Relaxed structures: GeSi2

Films of GeSi2 with (11-20) faces were cut to different thicknesses. Hydrogen caps every broken bond. Indices refer to the conventional cell of the ordered crystal (P3m1). On the cubic axes of the simpler crystal in which Si and Ge aren't told apart, (11-20) is of the type {110}. The in-plane lattice was held at the bulk's, and all atoms relaxed.

The (11-20) surface of GeSi2 (P3m1), 3.9 Å film, hydrogen-capped, relaxed in r2SCAN (VASP):
24
Lattice="9.5351 0 0 0 6.7484 0 0 0 17.4886" pbc="T T F"
H 2.116 0.399 6.539
H 8.255 1.811 6.56
H 5.275 2.705 6.586
H 1.912 4.082 6.577
H 8.429 4.878 6.554
H 5.052 6.299 6.588
Ge 1.597 1.133 7.785
Si 8.754 1.108 7.774
Si 2.418 3.367 7.783
Si 4.758 3.395 7.803
Si 5.545 5.604 7.812
Ge 7.93 5.626 7.801
Si 4.758 0.021 9.685
Si 5.545 2.229 9.677
Ge 7.93 2.252 9.688
Ge 1.597 4.507 9.703
Si 8.754 4.482 9.714
Si 2.418 6.741 9.706
H 1.912 0.708 10.911
H 8.429 1.504 10.934
H 5.052 2.924 10.9
H 8.255 5.185 10.929
H 5.275 6.079 10.903
H 2.116 3.773 10.95

The (11-20) surface of GeSi2 (P3m1), 5.8 Å film, hydrogen-capped, relaxed in r2SCAN (VASP):
30
Lattice="9.5351 0 0 0 6.7484 0 0 0 19.4347" pbc="T T F"
H 2.106 0.391 6.535
H 8.418 4.889 6.535
H 8.249 1.827 6.566
H 5.293 2.702 6.6
H 1.93 4.082 6.568
H 5.036 6.29 6.599
Ge 1.594 1.133 7.782
Si 8.748 1.115 7.777
Si 2.426 3.365 7.778
Si 4.766 3.386 7.818
Si 5.539 5.605 7.825
Ge 7.926 5.63 7.79
Si 4.759 0.008 9.717
Si 5.538 2.239 9.717
Ge 7.941 2.245 9.717
Ge 1.608 4.492 9.717
Si 8.75 4.494 9.717
Si 2.41 6.746 9.717
Si 4.766 3.386 11.617
Si 5.539 5.605 11.61
Ge 7.926 5.63 11.645
Ge 1.594 1.133 11.653
Si 8.748 1.115 11.658
Si 2.426 3.365 11.657
H 5.293 2.702 12.835
H 5.036 6.29 12.836
H 2.106 0.391 12.9
H 8.249 1.827 12.869
H 1.93 4.082 12.867
H 8.418 4.889 12.9

The (11-20) surface of GeSi2 (P3m1), 7.8 Å film, hydrogen-capped, relaxed in r2SCAN (VASP):
36
Lattice="9.5351 0 0 0 6.7484 0 0 0 21.3809" pbc="T T F"
H 2.106 0.39 6.529
H 8.412 4.888 6.531
H 8.252 1.829 6.557
H 5.302 2.7 6.613
H 1.939 4.082 6.559
H 5.022 6.29 6.609
Ge 1.595 1.134 7.776
Si 8.747 1.117 7.769
Si 2.428 3.365 7.772
Si 4.767 3.386 7.827
Si 5.537 5.605 7.831
Ge 7.922 5.634 7.784
Si 2.412 0 9.715
Si 4.763 0.004 9.731
Si 5.535 2.242 9.733
Ge 7.941 2.246 9.714
Ge 1.605 4.494 9.711
Si 8.745 4.499 9.714
Si 5.535 5.616 11.648
Ge 1.605 1.12 11.67
Si 8.745 1.125 11.667
Si 2.412 3.374 11.666
Si 4.763 3.379 11.65
Ge 7.941 5.62 11.667
Si 4.767 0.011 13.554
Si 5.537 2.231 13.55
Ge 7.922 2.26 13.597
Ge 1.595 4.508 13.605
Si 8.747 4.491 13.611
Si 2.428 6.739 13.609
H 1.939 0.707 14.822
H 5.022 2.916 14.772
H 8.252 5.203 14.824
H 5.302 6.074 14.767
H 8.412 1.514 14.85
H 2.106 3.764 14.852
